Relaxed structures: CdCuZn2O4

Hydrostatic pressure was applied to CdCuZn2O4. The atoms and the lattice relaxed at each pressure.

CdCuZn2O4 (P2/m), unstable to distortion according to a learned potential, relaxed in PBEsol (VASP):
{"group": "P2/m", "cell": {"a": 5.361, "b": 3.088, "c": 5.39, "beta": 107.47}, "sites": [["Cd", "1f", 0, 0.5, 0.5], ["Cu", "1a", 0, 0, 0], ["O", "2m", 0.2432, 0, 0.797], ["O", "2n", 0.294, 0.5, 0.2722], ["Zn", "1e", 0.5, 0.5, 0], ["Zn", "1g", 0.5, 0, 0.5]]}

CdCuZn2O4 (P2/m), at 4 GPa, relaxed in r2SCAN (VASP):
{"group": "P2/m", "cell": {"a": 5.323, "b": 3.08, "c": 5.343, "beta": 107.28}, "sites": [["Cd", "1f", 0, 0.5, 0.5], ["Cu", "1a", 0, 0, 0], ["O", "2m", 0.2459, 0, 0.7934], ["O", "2n", 0.2912, 0.5, 0.2691], ["Zn", "1e", 0.5, 0.5, 0], ["Zn", "1g", 0.5, 0, 0.5]]}

CdCuZn2O4 (P2/m), at 4 GPa, relaxed in PBEsol (VASP):
{"group": "P2/m", "cell": {"a": 5.32, "b": 3.064, "c": 5.348, "beta": 107.68}, "sites": [["Cd", "1f", 0, 0.5, 0.5], ["Cu", "1a", 0, 0, 0], ["O", "2m", 0.2455, 0, 0.7955], ["O", "2n", 0.2911, 0.5, 0.2695], ["Zn", "1e", 0.5, 0.5, 0], ["Zn", "1g", 0.5, 0, 0.5]]}

CdCuZn2O4 (P2/m), at 8 GPa, relaxed in r2SCAN (VASP):
{"group": "P2/m", "cell": {"a": 5.289, "b": 3.058, "c": 5.305, "beta": 107.42}, "sites": [["Cd", "1f", 0, 0.5, 0.5], ["Cu", "1a", 0, 0, 0], ["O", "2m", 0.2481, 0, 0.792], ["O", "2n", 0.2889, 0.5, 0.2669], ["Zn", "1e", 0.5, 0.5, 0], ["Zn", "1g", 0.5, 0, 0.5]]}

CdCuZn2O4 (P2/m), at 8 GPa, relaxed in PBEsol (VASP):
{"group": "P2/m", "cell": {"a": 5.285, "b": 3.042, "c": 5.306, "beta": 107.78}, "sites": [["Cd", "1f", 0, 0.5, 0.5], ["Cu", "1a", 0, 0, 0], ["O", "2m", 0.2478, 0, 0.7936], ["O", "2n", 0.2883, 0.5, 0.2668], ["Zn", "1e", 0.5, 0.5, 0], ["Zn", "1g", 0.5, 0, 0.5]]}

CdCuZn2O4 (P2/m), at 12 GPa, relaxed in r2SCAN (VASP):
{"group": "P2/m", "cell": {"a": 5.258, "b": 3.039, "c": 5.27, "beta": 107.55}, "sites": [["Cd", "1f", 0, 0.5, 0.5], ["Cu", "1a", 0, 0, 0], ["O", "2m", 0.25, 0, 0.7907], ["O", "2n", 0.2868, 0.5, 0.2649], ["Zn", "1e", 0.5, 0.5, 0], ["Zn", "1g", 0.5, 0, 0.5]]}

CdCuZn2O4 (P2/m), at 12 GPa, relaxed in PBEsol (VASP):
{"group": "P2/m", "cell": {"a": 5.254, "b": 3.023, "c": 5.268, "beta": 107.87}, "sites": [["Cd", "1f", 0, 0.5, 0.5], ["Cu", "1a", 0, 0, 0], ["O", "2m", 0.25, 0, 0.7919], ["O", "2n", 0.2859, 0.5, 0.2644], ["Zn", "1e", 0.5, 0.5, 0], ["Zn", "1g", 0.5, 0, 0.5]]}
